Relaxed structures: Bi2Te2S

Biaxial strain was applied to a sheet of Bi2Te2S in its plane. Positive strain is tensile. Only the atoms relaxed in the strained cells.

A sheet of Bi2Te2S, relaxed in PBE+D4 (VASP):
5
Lattice="2.1103 -3.6551 0 2.1103 3.6551 0 0 0 20.0076" pbc="T T F"
Te 2.11 1.218 6.474
Bi 2.11 -1.218 8.276
S 0 0 10.004
Bi 2.11 1.218 11.732
Te 2.11 -1.218 13.533

A sheet of Bi2Te2S, +1% biaxial strain in its plane, relaxed in PBE (Quantum ESPRESSO):
5
Lattice="2.1622 -3.745 0 2.1622 3.745 0 0 0 20.0076" pbc="T T F"
Te 2.162 1.248 6.496
Bi 2.162 -1.248 8.267
S 0 0 10.004
Bi 2.162 1.248 11.741
Te 2.162 -1.248 13.512

A sheet of Bi2Te2S, +1% biaxial strain in its plane, relaxed in PBE+D4 (VASP):
5
Lattice="2.1316 -3.6921 0 2.1316 3.6921 0 0 0 20.0076" pbc="T T F"
Te 2.132 1.231 6.513
Bi 2.132 -1.231 8.295
S 0 0 10.004
Bi 2.132 1.231 11.712
Te 2.132 -1.231 13.495

A sheet of Bi2Te2S, +2% biaxial strain in its plane, relaxed in PBE (Quantum ESPRESSO):
5
Lattice="2.1836 -3.7821 0 2.1836 3.7821 0 0 0 20.0076" pbc="T T F"
Te 2.184 1.261 6.533
Bi 2.184 -1.261 8.285
S 0 0 10.004
Bi 2.184 1.261 11.722
Te 2.184 -1.261 13.475

A sheet of Bi2Te2S, +2% biaxial strain in its plane, relaxed in PBE+D4 (VASP):
5
Lattice="2.1527 -3.7286 0 2.1527 3.7286 0 0 0 20.0076" pbc="T T F"
Te 2.153 1.243 6.552
Bi 2.153 -1.243 8.315
S 0 0 10.004
Bi 2.153 1.243 11.692
Te 2.153 -1.243 13.456

A sheet of Bi2Te2S, +4% biaxial strain in its plane, relaxed in PBE (Quantum ESPRESSO):
5
Lattice="2.2264 -3.8563 0 2.2264 3.8563 0 0 0 20.0076" pbc="T T F"
Te 2.226 1.285 6.608
Bi 2.226 -1.285 8.322
S 0 0 10.004
Bi 2.226 1.285 11.685
Te 2.226 -1.285 13.4

A sheet of Bi2Te2S, +4% biaxial strain in its plane, relaxed in PBE+D4 (VASP):
5
Lattice="2.1949 -3.8018 0 2.1949 3.8018 0 0 0 20.0076" pbc="T T F"
Te 2.195 1.267 6.63
Bi 2.195 -1.267 8.356
S 0 0 10.004
Bi 2.195 1.267 11.652
Te 2.195 -1.267 13.378
